Crystal record: Hf2PtSe4Te2 (P3m1)

Hf2PtSe4Te2 was modelled from Hf2ZrSe4Te2 (P3m1; itself made from HfSe2 by substitution) by replacing Zr by Pt.

VASP relaxed the cell in r2SCAN+D3(BJ), with PBE PAW potentials (Se, Te, Hf_pv, Pt), a 450 eV cutoff, Gaussian smearing of 0.1 eV. A copy was also relaxed with rev-vdW-DF2 (VASP).

Computing times, on virtual CPUs of a shared Intel Xeon server
Method | k-points | One run
r2SCAN+D3(BJ) (VASP) | 10×10×2 | not given
r2SCAN+D3(BJ) (GPAW) | 10×10×2 | 9.2 min on 8 CPUs
rev-vdW-DF2 (VASP) | 10×10×2 | not given
r2SCAN+rVV10 (VASP) | 10×10×2 | not given
One run is the wall time to compute the 9-atom cell from scratch, at fixed geometry with those k-points, plus any analysis of its bands, orbitals and charges, which differs between methods.

The density of states is a broadened average over interpolated bands, and can be 20% or more from the value at the Fermi level itself.

The crystal is trigonal (P3m1). Its primitive cell in fractional coordinates:
a, b, c = 3.782, 3.782, 18.426 Å; α, β, γ = 90°, 90°, 120°
Se 0.6667 0.3333 0.7417
Se 0.3333 0.6667 0.9017
Se 0.3333 0.6667 0.6041
Se 0.6667 0.3333 0.0688
Pt 0 0 0.6728
Te 0.6667 0.3333 0.4411
Te 0.3333 0.6667 0.2427
Hf 0 0 0.9852
Hf 0 0 0.342

Property | Method and value
Formation energy (eV/atom) | r2SCAN+D3(BJ) gives −0.979, rev-vdW-DF2 gives −0.835
Volume per atom (Å³) | r2SCAN+D3(BJ) gives 25.37, rev-vdW-DF2 gives 25.07
Density of states at E_F (states/eV per atom) | r2SCAN+D3(BJ) gives 0.15, rev-vdW-DF2 gives 0.19

It has no band gap in r2SCAN+D3(BJ), and the states at the Fermi level are mainly Hf d.